Relaxed structures: Mo2Se3Te

In Mo2Se3Te, one Te atom in 6 was replaced by Cl or Br. All runs used one cell of 36 atoms, in which the atoms and the lattice relaxed.

Mo2Se3Te (P-6m2), relaxed in r2SCAN+D3(BJ) (VASP):
{"group": "P-6m2", "cell": {"a": 3.357, "c": 26.562}, "sites": [["Mo", "1a", 0, 0, 0], ["Mo", "1b", 0, 0, 0.5], ["Mo", "2i", "2/3", "1/3", 0.2429], ["Se", "2g", 0, 0, 0.1812], ["Se", "2g", 0, 0, 0.3046], ["Se", "2i", "2/3", "1/3", 0.0617], ["Te", "2i", "2/3", "1/3", 0.4298]]}

Mo2Se3Te (P-6m2), relaxed in BEEF-vdW (VASP):
{"group": "P-6m2", "cell": {"a": 3.391, "c": 28.099}, "sites": [["Mo", "1a", 0, 0, 0], ["Mo", "1b", 0, 0, 0.5], ["Mo", "2i", "2/3", "1/3", 0.2452], ["Se", "2g", 0, 0, 0.1862], ["Se", "2g", 0, 0, 0.3042], ["Se", "2i", "2/3", "1/3", 0.059], ["Te", "2i", "2/3", "1/3", 0.4329]]}

Cl substituting for Te in Mo2Se3Te (P-6m2), 1 in 6, spin-polarized, relaxed in r2SCAN+D3(BJ) (VASP):
{"group": "P31m", "cell": {"a": 5.78, "c": 26.517}, "sites": [["Cl", "1a", 0, 0, 0.5596], ["Mo", "1a", 0, 0, 0.2437], ["Mo", "1a", 0, 0, 0.7563], ["Mo", "2b", "1/3", "2/3", 0.2437], ["Mo", "2b", "1/3", "2/3", 0.7559], ["Mo", "3c", 0, 0.3334, 0.9999], ["Mo", "3c", 0, 0.3354, 0.5018], ["Se", "1a", 0, 0, 0.062], ["Se", "1a", 0, 0, 0.9378], ["Se", "2b", "1/3", "2/3", 0.062], ["Se", "2b", "1/3", "2/3", 0.9378], ["Se", "3c", 0, 0.332, 0.6939], ["Se", "3c", 0, 0.3333, 0.1816], ["Se", "3c", 0, 0.3334, 0.3059], ["Se", "3c", 0, 0.3338, 0.8181], ["Te", "1a", 0, 0, 0.4295], ["Te", "2b", "1/3", "2/3", 0.4306], ["Te", "2b", "1/3", "2/3", 0.5737]]}

Cl substituting for Te in Mo2Se3Te (P-6m2), 1 in 6, spin-polarized, relaxed in rev-vdW-DF2 (VASP):
{"group": "P31m", "cell": {"a": 5.78, "c": 26.529}, "sites": [["Cl", "1a", 0, 0, 0.4401], ["Mo", "1a", 0, 0, 0.2436], ["Mo", "1a", 0, 0, 0.7562], ["Mo", "2b", "1/3", "2/3", 0.2441], ["Mo", "2b", "1/3", "2/3", 0.7562], ["Mo", "3c", 0, 0.6666, 0.0001], ["Mo", "3c", 0, 0.6674, 0.4982], ["Se", "1a", 0, 0, 0.0628], ["Se", "1a", 0, 0, 0.9373], ["Se", "2b", "1/3", "2/3", 0.0628], ["Se", "2b", "1/3", "2/3", 0.9373], ["Se", "3c", 0, 0.6661, 0.1811], ["Se", "3c", 0, 0.6665, 0.6933], ["Se", "3c", 0, 0.6667, 0.819], ["Se", "3c", 0, 0.6681, 0.3068], ["Te", "1a", 0, 0, 0.5718], ["Te", "2b", "1/3", "2/3", 0.4258], ["Te", "2b", "1/3", "2/3", 0.57]]}

Cl substituting for Te in Mo2Se3Te (P-6m2), 1 in 6, spin-polarized, relaxed in BEEF-vdW (VASP):
{"group": "P31m", "cell": {"a": 5.837, "c": 28.083}, "sites": [["Cl", "1a", 0, 0, 0.5566], ["Mo", "1a", 0, 0, 0.2469], ["Mo", "1a", 0, 0, 0.7534], ["Mo", "2b", "1/3", "2/3", 0.2469], ["Mo", "2b", "1/3", "2/3", 0.7531], ["Mo", "3c", 0, 0.3334, 0], ["Mo", "3c", 0, 0.3367, 0.5012], ["Se", "1a", 0, 0, 0.0593], ["Se", "1a", 0, 0, 0.9407], ["Se", "2b", "1/3", "2/3", 0.0593], ["Se", "2b", "1/3", "2/3", 0.9407], ["Se", "3c", 0, 0.3326, 0.6939], ["Se", "3c", 0, 0.3334, 0.1876], ["Se", "3c", 0, 0.3334, 0.3063], ["Se", "3c", 0, 0.3336, 0.8125], ["Te", "1a", 0, 0, 0.4324], ["Te", "2b", "1/3", "2/3", 0.4332], ["Te", "2b", "1/3", "2/3", 0.5699]]}

Br substituting for Te in Mo2Se3Te (P-6m2), 1 in 6, spin-polarized, relaxed in r2SCAN+D3(BJ) (VASP):
{"group": "P31m", "cell": {"a": 5.793, "c": 26.507}, "sites": [["Br", "1a", 0, 0, 0.5657], ["Mo", "1a", 0, 0, 0.2433], ["Mo", "1a", 0, 0, 0.7564], ["Mo", "2b", "1/3", "2/3", 0.2434], ["Mo", "2b", "1/3", "2/3", 0.7561], ["Mo", "3c", 0, 0.3333, 0.9998], ["Mo", "3c", 0, 0.339, 0.5013], ["Se", "1a", 0, 0, 0.0618], ["Se", "1a", 0, 0, 0.9378], ["Se", "2b", "1/3", "2/3", 0.0618], ["Se", "2b", "1/3", "2/3", 0.9378], ["Se", "3c", 0, 0.3324, 0.6941], ["Se", "3c", 0, 0.3332, 0.3054], ["Se", "3c", 0, 0.3334, 0.1813], ["Se", "3c", 0, 0.3337, 0.8182], ["Te", "1a", 0, 0, 0.4303], ["Te", "2b", "1/3", "2/3", 0.4299], ["Te", "2b", "1/3", "2/3", 0.5732]]}

Br substituting for Te in Mo2Se3Te (P-6m2), 1 in 6, spin-polarized, relaxed in rev-vdW-DF2 (VASP):
{"group": "P31m", "cell": {"a": 5.793, "c": 26.536}, "sites": [["Br", "1a", 0, 0, 0.5661], ["Mo", "1a", 0, 0, 0.2433], ["Mo", "1a", 0, 0, 0.7565], ["Mo", "2b", "1/3", "2/3", 0.2434], ["Mo", "2b", "1/3", "2/3", 0.7561], ["Mo", "3c", 0, 0.3333, 0.9998], ["Mo", "3c", 0, 0.3373, 0.5012], ["Se", "1a", 0, 0, 0.0625], ["Se", "1a", 0, 0, 0.9372], ["Se", "2b", "1/3", "2/3", 0.0625], ["Se", "2b", "1/3", "2/3", 0.9372], ["Se", "3c", 0, 0.3323, 0.6935], ["Se", "3c", 0, 0.3333, 0.3061], ["Se", "3c", 0, 0.3334, 0.1807], ["Se", "3c", 0, 0.3337, 0.819], ["Te", "1a", 0, 0, 0.4292], ["Te", "2b", "1/3", "2/3", 0.4293], ["Te", "2b", "1/3", "2/3", 0.5737]]}
